Relaxed structures: Zr3Ti2Si3

In Zr3Ti2Si3, one Zr atom in 12 was replaced by Nb, Hf or W. All runs used one cell of 32 atoms, in which the atoms and the lattice relaxed.

Zr3Ti2Si3 (P63/mcm), relaxed in PBE (Quantum ESPRESSO):
{"group": "P6_3/mcm", "cell": {"a": 7.805, "c": 5.334}, "sites": [["Si", "6g", 0, 0.398, 0.25], ["Ti", "4d", "1/3", "2/3", 0], ["Zr", "6g", 0, 0.2517, 0.75]]}

Nb substituting for Zr in Zr3Ti2Si3 (P63/mcm), 1 in 12, relaxed in PBE (Quantum ESPRESSO):
{"group": "Amm2", "cell": {"a": 10.631, "b": 13.419, "c": 7.817}, "sites": [["Nb", "2a", 0, 0, 0.7379], ["Si", "2a", 0, 0, 0.4], ["Si", "2b", 0.5, 0, 0.3982], ["Si", "4c", 0.2454, 0, 0.6025], ["Si", "4d", 0, 0.1961, 0.7991], ["Si", "4e", 0.5, 0.1991, 0.8015], ["Si", "8f", 0.2499, 0.1995, 0.1993], ["Ti", "8f", 0.1242, 0.1672, 0.4997], ["Ti", "8f", 0.3742, 0.1666, 0.5008], ["Zr", "2b", 0.5, 0, 0.747], ["Zr", "4c", 0.2508, 0, 0.2544], ["Zr", "4d", 0, 0.125, 0.1247], ["Zr", "4e", 0.5, 0.1254, 0.1254], ["Zr", "8f", 0.2482, 0.1244, 0.8755]]}

Hf substituting for Zr in Zr3Ti2Si3 (P63/mcm), 1 in 12, relaxed in PBE (Quantum ESPRESSO):
{"group": "Amm2", "cell": {"a": 10.658, "b": 13.499, "c": 7.805}, "sites": [["Hf", "2a", 0, 0, 0.7474], ["Si", "2a", 0, 0, 0.3988], ["Si", "2b", 0.5, 0, 0.398], ["Si", "4c", 0.2492, 0, 0.6022], ["Si", "4d", 0, 0.1985, 0.8007], ["Si", "4e", 0.5, 0.1991, 0.801], ["Si", "8f", 0.2501, 0.199, 0.1991], ["Ti", "8f", 0.1249, 0.1667, 0.4999], ["Ti", "8f", 0.3749, 0.1666, 0.5001], ["Zr", "2b", 0.5, 0, 0.7479], ["Zr", "4c", 0.2501, 0, 0.2524], ["Zr", "4d", 0, 0.1256, 0.1255], ["Zr", "4e", 0.5, 0.1258, 0.1256], ["Zr", "8f", 0.2495, 0.1256, 0.8742]]}

W substituting for Zr in Zr3Ti2Si3 (P63/mcm), 1 in 12, relaxed in PBE (Quantum ESPRESSO):
{"group": "Amm2", "cell": {"a": 10.604, "b": 13.311, "c": 7.843}, "sites": [["Si", "2a", 0, 0, 0.4005], ["Si", "2b", 0.5, 0, 0.3985], ["Si", "4c", 0.2402, 0, 0.6026], ["Si", "4d", 0, 0.1934, 0.7975], ["Si", "4e", 0.5, 0.1994, 0.8025], ["Si", "8f", 0.25, 0.2001, 0.1998], ["Ti", "8f", 0.1236, 0.1676, 0.4989], ["Ti", "8f", 0.3736, 0.1664, 0.5017], ["W", "2a", 0, 0, 0.727], ["Zr", "2b", 0.5, 0, 0.7456], ["Zr", "4c", 0.2519, 0, 0.2573], ["Zr", "4d", 0, 0.1241, 0.1238], ["Zr", "4e", 0.5, 0.125, 0.1248], ["Zr", "8f", 0.2462, 0.1223, 0.8774]]}
